Relaxed structures: CrN2

In CrN2, every N atom was replaced by P or As. Each began in the structure of CrN2, and the atoms and the lattice relaxed within its symmetry.

CrN2 (P63/mmc), relaxed in r2SCAN (VASP):
{"group": "P6_3/mmc", "cell": {"a": 2.724, "c": 7.343}, "sites": [["Cr", "2c", "1/3", "2/3", 0.25], ["N", "4e", 0, 0, 0.0908]]}

CrN2 (P63/mmc), relaxed in PBEsol (VASP):
{"group": "P6_3/mmc", "cell": {"a": 2.692, "c": 7.328}, "sites": [["Cr", "2c", "1/3", "2/3", 0.25], ["N", "4e", 0, 0, 0.0911]]}

CrN2 (P63/mmc), relaxed in LDA (GPAW):
{"group": "P6_3/mmc", "cell": {"a": 2.668, "c": 7.283}, "sites": [["Cr", "2c", "1/3", "2/3", 0.25], ["N", "4e", 0, 0, 0.0909]]}

CrN2 (P63/mmc), relaxed in MS2 (VASP):
{"group": "P6_3/mmc", "cell": {"a": 2.718, "c": 7.338}, "sites": [["Cr", "2c", "1/3", "2/3", 0.25], ["N", "4e", 0, 0, 0.0916]]}

CrN2 (P63/mmc), relaxed in mBEEF (VASP):
{"group": "P6_3/mmc", "cell": {"a": 2.718, "c": 7.317}, "sites": [["Cr", "2c", "1/3", "2/3", 0.25], ["N", "4e", 0, 0, 0.0913]]}

CrN2 (P63/mmc), relaxed in B3LYP (VASP):
{"group": "P6_3/mmc", "cell": {"a": 2.733, "c": 7.319}, "sites": [["Cr", "2c", "1/3", "2/3", 0.25], ["N", "4e", 0, 0, 0.0918]]}

CrN2 (P63/mmc), relaxed in HSE06 (VASP):
{"group": "P6_3/mmc", "cell": {"a": 2.689, "c": 7.269}, "sites": [["Cr", "2c", "1/3", "2/3", 0.25], ["N", "4e", 0, 0, 0.092]]}

CrP2 (P63/mmc), relaxed in PBEsol (VASP):
{"group": "P6_3/mmc", "cell": {"a": 3.158, "c": 9.74}, "sites": [["Cr", "2c", "1/3", "2/3", 0.25], ["P", "4e", 0, 0, 0.1108]]}

CrP2 (P63/mmc), relaxed in MS2 (VASP):
{"group": "P6_3/mmc", "cell": {"a": 3.192, "c": 9.7}, "sites": [["Cr", "2c", "1/3", "2/3", 0.25], ["P", "4e", 0, 0, 0.1106]]}

CrP2 (P63/mmc), relaxed in mBEEF (VASP):
{"group": "P6_3/mmc", "cell": {"a": 3.196, "c": 9.618}, "sites": [["Cr", "2c", "1/3", "2/3", 0.25], ["P", "4e", 0, 0, 0.1114]]}

CrP2 (P63/mmc), relaxed in B3LYP (VASP):
{"group": "P6_3/mmc", "cell": {"a": 3.236, "c": 9.714}, "sites": [["Cr", "2c", "1/3", "2/3", 0.25], ["P", "4e", 0, 0, 0.112]]}

CrP2 (P63/mmc), relaxed in HSE06 (VASP):
{"group": "P6_3/mmc", "cell": {"a": 3.155, "c": 9.652}, "sites": [["Cr", "2c", "1/3", "2/3", 0.25], ["P", "4e", 0, 0, 0.1114]]}

CrAs2 (P63/mmc), relaxed in PBEsol (VASP):
{"group": "P6_3/mmc", "cell": {"a": 3.306, "c": 10.616}, "sites": [["As", "4e", 0, 0, 0.1148], ["Cr", "2c", "1/3", "2/3", 0.25]]}

CrAs2 (P63/mmc), relaxed in LDA (GPAW):
{"group": "P6_3/mmc", "cell": {"a": 3.28, "c": 10.531}, "sites": [["As", "4e", 0, 0, 0.1147], ["Cr", "2c", "1/3", "2/3", 0.25]]}

CrAs2 (P63/mmc), relaxed in MS2 (VASP):
{"group": "P6_3/mmc", "cell": {"a": 3.308, "c": 10.565}, "sites": [["As", "4e", 0, 0, 0.1145], ["Cr", "2c", "1/3", "2/3", 0.25]]}

CrAs2 (P63/mmc), relaxed in mBEEF (VASP):
{"group": "P6_3/mmc", "cell": {"a": 3.322, "c": 10.475}, "sites": [["As", "4e", 0, 0, 0.1155], ["Cr", "2c", "1/3", "2/3", 0.25]]}

CrAs2 (P63/mmc), relaxed in B3LYP (VASP):
{"group": "P6_3/mmc", "cell": {"a": 3.4, "c": 10.565}, "sites": [["As", "4e", 0, 0, 0.1161], ["Cr", "2c", "1/3", "2/3", 0.25]]}

CrAs2 (P63/mmc), relaxed in HSE06 (VASP):
{"group": "P6_3/mmc", "cell": {"a": 3.308, "c": 10.457}, "sites": [["As", "4e", 0, 0, 0.1149], ["Cr", "2c", "1/3", "2/3", 0.25]]}
